Relaxed structures: Mn3Fe3PtNi

In Mn3Fe3PtNi, a fraction x of the Ni atoms was replaced by Co. Every composition used one cell of 16 atoms with 2 of these sites, and the atoms and the lattice relaxed.

Mn3Fe3PtNi (P4mm), spin-polarized, relaxed in PBEsol (VASP):
{"group": "P4mm", "cell": {"a": 3.539, "c": 7.087}, "sites": [["Fe", "1b", 0.5, 0.5, 0.5094], ["Fe", "2c", 0, 0.5, 0.2374], ["Mn", "1b", 0.5, 0.5, 0.9853], ["Mn", "2c", 0, 0.5, 0.7644], ["Ni", "1a", 0, 0, 0.9972], ["Pt", "1a", 0, 0, 0.5045]]}

Mn6Fe6Pt2CoNi (I4mm), spin-polarized, relaxed in r2SCAN (VASP):
{"group": "I4mm", "cell": {"a": 5.303, "c": 15.169}, "sites": [["Co", "2a", 0, 0, 0.0023], ["Fe", "4b", 0, 0.5, 0.2447], ["Fe", "8c", 0.2498, 0.2498, 0.1224], ["Mn", "4b", 0, 0.5, 0.0046], ["Mn", "8c", 0.2488, 0.2488, 0.8781], ["Ni", "2a", 0, 0, 0.5005], ["Pt", "2a", 0, 0, 0.2489], ["Pt", "2a", 0, 0, 0.748]]}

Mn6Fe6Pt2CoNi (I4mm), spin-polarized, relaxed in PBEsol (VASP) (doubtful):
{"group": "I4mm", "cell": {"a": 5.0, "c": 14.198}, "sites": [["Co", "2a", 0, 0, 0.9995], ["Fe", "4b", 0, 0.5, 0.2526], ["Fe", "8c", 0.249, 0.249, 0.119], ["Mn", "4b", 0, 0.5, 0.4958], ["Mn", "8c", 0.248, 0.248, 0.8814], ["Ni", "2a", 0, 0, 0.4992], ["Pt", "2a", 0, 0, 0.2516], ["Pt", "2a", 0, 0, 0.7512]]}
